HgZn4S5 (I-4)

The starting structure is that of ZnS (F-43m), with 1/5 of the Zn replaced by Hg in one ordered arrangement.

How was it computed?
The geometry is from HSE06 (VASP, 450 eV cutoff) under symmetry constraints. Values from r2SCAN (VASP) follow a separate relaxation.

Computing times, on virtual CPUs of a shared Intel Xeon server
Method | k-points | One run
HSE06 (VASP) | 3×3×3 | not given
r2SCAN (VASP) | 6×6×6 | not given
rMGGAC (VASP) | 6×6×6 | not given
rSCAN (GPAW) | 6×6×6 | 14 min on 8 CPUs
DSH (VASP) | 3×3×3 | not given
One run is the wall time to compute the 10-atom cell from scratch, at fixed geometry with those k-points, plus any analysis of its bands, orbitals and charges, which differs between methods. One run of DSH (VASP) leaves out the run for its permittivity. Semilocal runs correct the energies, forces and stresses of HSE06 (VASP) for a coarse k-mesh, and a single run's time leaves them out.

Spin-orbit coupling is left out of the properties listed below, though the crystal holds Hg. The formation energy's elemental references include the S8 molecule. The HSE06 k-mesh is coarse, which can put its gap about 0.05 eV off.

Where are the atoms?
The crystal is tetragonal (I-4). Its primitive cell in JSON:
{"lattice_angstrom": [[-4.3589, 4.3589, 2.7633], [4.3589, -4.3589, 2.7633], [4.3589, 4.3589, -2.7633]], "species": ["S", "S", "S", "S", "S", "Zn", "Zn", "Zn", "Zn", "Hg"], "fractional": [[0.3765, 0.0576, 0.8961], [0.75, 0.25, 0.5], [0.1616, 0.4804, 0.1039], [0.5196, 0.6235, 0.6812], [0.9424, 0.8384, 0.3188], [0.4007, 0.1957, 0.5968], [0.8043, 0.4012, 0.2051], [0.1961, 0.5993, 0.7949], [0.5988, 0.8039, 0.4032], [0.0, 0.0, 0.0]]}

What does the calculation predict?
Property | HSE06 | r2SCAN
Band gap (eV) | 2.55 | 1.91
Formation energy (eV/atom) | −0.791 | −0.819
Volume per atom (Å³) | 21.00 | 20.68

In HSE06 the gap is direct; the valence edge is mainly S p; the conduction edge is mainly S s and Zn s. LDA in the program GPAW disagrees on the band gap, giving 1.20 eV.

What is known of its stability?
At 0 K, the machine-learned potential PET-OMat-S+D3(BJ) finds no imaginary vibration in a supercell of 80 atoms.